Relaxed structures: Au5Ag6Ga

The outermost plane of Ag on both faces of a (001) film of Au5Ag6Ga was replaced by Li, Cd or In. The film has 24 atoms in its cell. They relaxed, at the in-plane lattice that an earlier step gave it.

A (001) film of Au5Ag6Ga, about 12 Å thick ({110} on the underlying tetragonal axes), relaxed in PBEsol:
24
Lattice="4.022 0 0 0 8.3352 0 0 0 23.023" pbc="T T F"
Ag 0 2.078 6.496
Au 2.011 4.168 6.539
Ag 0 6.257 6.496
Au 2.011 0 6.729
Ga 0 0 8.492
Ag 2.011 2.148 8.512
Au 0 4.168 8.507
Ag 2.011 6.187 8.512
Au 2.011 0 10.373
Ag 0 2.104 10.508
Ag 0 6.231 10.508
Au 2.011 4.168 10.579
Au 0 0 12.444
Ag 2.011 2.064 12.515
Ag 2.011 6.271 12.515
Au 0 4.168 12.65
Au 2.011 0 14.516
Ag 0 2.019 14.511
Ga 2.011 4.168 14.531
Ag 0 6.316 14.511
Au 0 4.168 16.294
Au 0 0 16.484
Ag 2.011 2.089 16.527
Ag 2.011 6.246 16.527

A (001) film of Au5Ag6Ga, about 12 Å thick ({110} on the underlying tetragonal axes), relaxed in r2SCAN:
24
Lattice="4.022 0 0 0 8.3352 0 0 0 23.023" pbc="T T F"
Ag 0 2.084 6.343
Ag 0 6.251 6.343
Au 2.011 4.168 6.404
Au 2.011 0 6.603
Ga 0 0 8.402
Ag 2.011 2.147 8.43
Au 0 4.168 8.431
Ag 2.011 6.189 8.43
Au 2.011 0 10.325
Ag 0 2.109 10.483
Ag 0 6.226 10.483
Au 2.011 4.168 10.565
Au 0 0 12.458
Ag 2.011 2.059 12.54
Ag 2.011 6.276 12.54
Au 0 4.168 12.698
Au 2.011 0 14.592
Ag 0 2.021 14.593
Ga 2.011 4.168 14.621
Ag 0 6.314 14.593
Au 0 4.168 16.42
Au 0 0 16.619
Ag 2.011 2.083 16.68
Ag 2.011 6.252 16.68

A (001) film of Au5Ag6Ga, about 12 Å thick ({110} on the underlying tetragonal axes), with Li for the outermost Ag, relaxed in PBEsol:
24
Lattice="4.022 0 0 0 8.3352 0 0 0 23.0316" pbc="T T F"
Li 0 2.125 6.377
Li 0 6.21 6.377
Au 2.011 4.168 6.569
Au 2.011 0 6.821
Ga 0 0 8.517
Ag 2.011 2.166 8.511
Au 0 4.168 8.481
Ag 2.011 6.169 8.511
Au 2.011 0 10.401
Ag 0 2.093 10.501
Ag 0 6.242 10.501
Au 2.011 4.168 10.579
Au 0 0 12.453
Ag 2.011 2.074 12.531
Ag 2.011 6.261 12.531
Au 0 4.168 12.631
Ag 0 2.001 14.52
Ga 2.011 4.168 14.515
Ag 0 6.334 14.52
Au 2.011 0 14.55
Au 0 4.168 16.211
Au 0 0 16.463
Li 2.011 2.042 16.654
Li 2.011 6.293 16.654

A (001) film of Au5Ag6Ga, about 12 Å thick ({110} on the underlying tetragonal axes), with Li for the outermost Ag, relaxed in r2SCAN:
24
Lattice="4.022 0 0 0 8.3352 0 0 0 23.0316" pbc="T T F"
Li 0 2.127 6.223
Li 0 6.208 6.223
Au 2.011 4.168 6.443
Au 2.011 0 6.699
Ga 0 0 8.403
Ag 2.011 2.165 8.437
Au 0 4.168 8.404
Ag 2.011 6.17 8.437
Au 2.011 0 10.35
Ag 0 2.099 10.477
Ag 0 6.236 10.477
Au 2.011 4.168 10.57
Au 0 0 12.462
Ag 2.011 2.069 12.555
Ag 2.011 6.266 12.555
Au 0 4.168 12.682
Au 2.011 0 14.628
Ag 0 2.002 14.594
Ga 2.011 4.168 14.629
Ag 0 6.333 14.594
Au 0 4.168 16.332
Au 0 0 16.589
Li 2.011 2.041 16.808
Li 2.011 6.294 16.808

A (001) film of Au5Ag6Ga, about 12 Å thick ({110} on the underlying tetragonal axes), with Cd for the outermost Ag, relaxed in PBEsol:
24
Lattice="4.022 0 0 0 8.3352 0 0 0 23.0316" pbc="T T F"
Cd 0 2.109 6.288
Cd 0 6.226 6.288
Au 2.011 4.168 6.507
Au 2.011 0 6.66
Ag 2.011 2.117 8.498
Au 0 4.168 8.5
Ag 2.011 6.218 8.498
Ga 0 0 8.602
Au 2.011 0 10.428
Ag 0 2.095 10.52
Au 2.011 4.168 10.534
Ag 0 6.24 10.52
Au 0 0 12.498
Ag 2.011 2.072 12.511
Ag 2.011 6.263 12.511
Au 0 4.168 12.603
Ga 2.011 4.168 14.43
Au 2.011 0 14.532
Ag 0 2.05 14.533
Ag 0 6.285 14.533
Au 0 4.168 16.372
Au 0 0 16.525
Cd 2.011 2.058 16.743
Cd 2.011 6.277 16.743

A (001) film of Au5Ag6Ga, about 12 Å thick ({110} on the underlying tetragonal axes), with Cd for the outermost Ag, relaxed in r2SCAN:
24
Lattice="4.022 0 0 0 8.3352 0 0 0 23.0316" pbc="T T F"
Cd 0 2.113 6.118
Cd 0 6.223 6.118
Au 2.011 4.168 6.349
Au 2.011 0 6.523
Ag 2.011 2.114 8.414
Au 0 4.168 8.409
Ag 2.011 6.221 8.414
Ga 0 0 8.527
Au 2.011 0 10.391
Ag 0 2.1 10.492
Au 2.011 4.168 10.508
Ag 0 6.235 10.492
Au 0 0 12.524
Ag 2.011 2.068 12.54
Ag 2.011 6.268 12.54
Au 0 4.168 12.641
Ga 2.011 4.168 14.505
Au 2.011 0 14.623
Ag 0 2.054 14.618
Ag 0 6.282 14.618
Au 0 4.168 16.508
Au 0 0 16.682
Cd 2.011 2.055 16.913
Cd 2.011 6.28 16.913

A (001) film of Au5Ag6Ga, about 12 Å thick ({110} on the underlying tetragonal axes), with In for the outermost Ag, relaxed in PBEsol:
24
Lattice="4.022 0 0 0 8.3352 0 0 0 23.0316" pbc="T T F"
In 0 2.109 6.188
In 0 6.226 6.188
Au 2.011 4.168 6.458
Au 2.011 0 6.623
Ag 2.011 2.101 8.509
Au 0 4.168 8.491
Ag 2.011 6.235 8.509
Ga 0 0 8.645
Au 2.011 0 10.465
Ag 0 2.091 10.518
Au 2.011 4.168 10.504
Ag 0 6.244 10.518
Au 0 0 12.528
Ag 2.011 2.077 12.514
Ag 2.011 6.259 12.514
Au 0 4.168 12.566
Ga 2.011 4.168 14.386
Au 2.011 0 14.541
Ag 0 2.067 14.523
Ag 0 6.268 14.523
Au 0 4.168 16.408
Au 0 0 16.574
In 2.011 2.058 16.844
In 2.011 6.277 16.844

A (001) film of Au5Ag6Ga, about 12 Å thick ({110} on the underlying tetragonal axes), with In for the outermost Ag, relaxed in r2SCAN:
24
Lattice="4.022 0 0 0 8.3352 0 0 0 23.0316" pbc="T T F"
In 0 2.106 6.03
In 0 6.229 6.03
Au 2.011 4.168 6.326
Au 2.011 0 6.47
Ag 2.011 2.085 8.434
Au 0 4.168 8.407
Ag 2.011 6.25 8.434
Ga 0 0 8.573
Au 2.011 0 10.439
Ag 0 2.099 10.491
Au 2.011 4.168 10.477
Ag 0 6.236 10.491
Ag 2.011 2.069 12.541
Ag 2.011 6.266 12.541
Au 0 0 12.555
Au 0 4.168 12.593
Ga 2.011 4.168 14.458
Au 2.011 0 14.625
Ag 0 2.082 14.598
Ag 0 6.253 14.598
Au 0 4.168 16.562
Au 0 0 16.706
In 2.011 2.061 17.002
In 2.011 6.274 17.002
